Computed properties of LaCuGa (P63/mmc)

This crystal was derived from LaZnGa (P63/mmc) by replacing Zn by Hg, then replacing Hg by Cu.

We optimised the atoms and lattice with plane-wave PBEsol in VASP, keeping the symmetry. We then ran the hybrid HSE06 (our DFT code) and MVS (VASP) on the result. For comparison we relaxed it with the machine-learned potential PET-OMAD-S.

Computing times, on virtual CPUs of a shared AMD EPYC server
Method | k-points | One run
PBEsol (VASP) | 10×10×5 | not given
MVS (VASP) | 10×10×5 | not given
r2SCAN (our DFT code) | 10×10×5 | 25 s on 1 CPU
HSE06 (our DFT code) | 8×8×4 | 43 s on 4 CPUs
PET-OMAD-S | n/a | under 1 s on 1 CPU
One run is the wall time to compute the 6-atom cell from scratch, at fixed geometry with those k-points, plus any analysis of its bands, orbitals and charges, which differs between methods.

A machine-learned potential finds that this structure, once disturbed, distorts and gains at least 37 meV per atom. HSE06 tends to make a metal's bands too wide and its moments too large, so a GGA is often nearer to measurement. MVS is the meta-GGA “made very simple”, a forerunner of SCAN. The density of states is a broadened average over interpolated bands, and can be 20% or more from the value at the Fermi level itself.

The crystal is hexagonal (P63/mmc). Its primitive cell in POSCAR format:
LaCuGa
1.0
4.4082 0 0
-2.2041 3.8177 0
0 0 7.577
Cu Ga La
2 2 2
Direct
0.3333 0.6667 0.25
0.6667 0.3333 0.75
0.3333 0.6667 0.75
0.6667 0.3333 0.25
0 0 0
0 0 0.5

At 0 K, r2SCAN in our DFT code finds no imaginary vibration at the zone centre, though PET-OMAD-S finds it unstable, with imaginary vibration at the zone centre (down to 46i cm⁻¹).

Formation energy (eV/atom): PBEsol gives −0.415, PET-OMAD-S gives −0.430
Volume per atom (Å³): PBEsol gives 21.25, PET-OMAD-S gives 20.80
Bulk modulus (GPa): PET-OMAD-S gives 64
Density of states at E_F (states/eV per atom): PBEsol gives 1.18, HSE06 gives 0.98, MVS gives 0.98
Shear modulus (GPa): PET-OMAD-S gives 22
Debye temperature from elasticity (K): PET-OMAD-S gives 211
Highest phonon at Γ (cm⁻¹): PET-OMAD-S gives 172

It has no band gap in PBEsol. It has none in HSE06 either. r2SCAN in the program GPAW has no result, as it didn't converge within the allowed steps.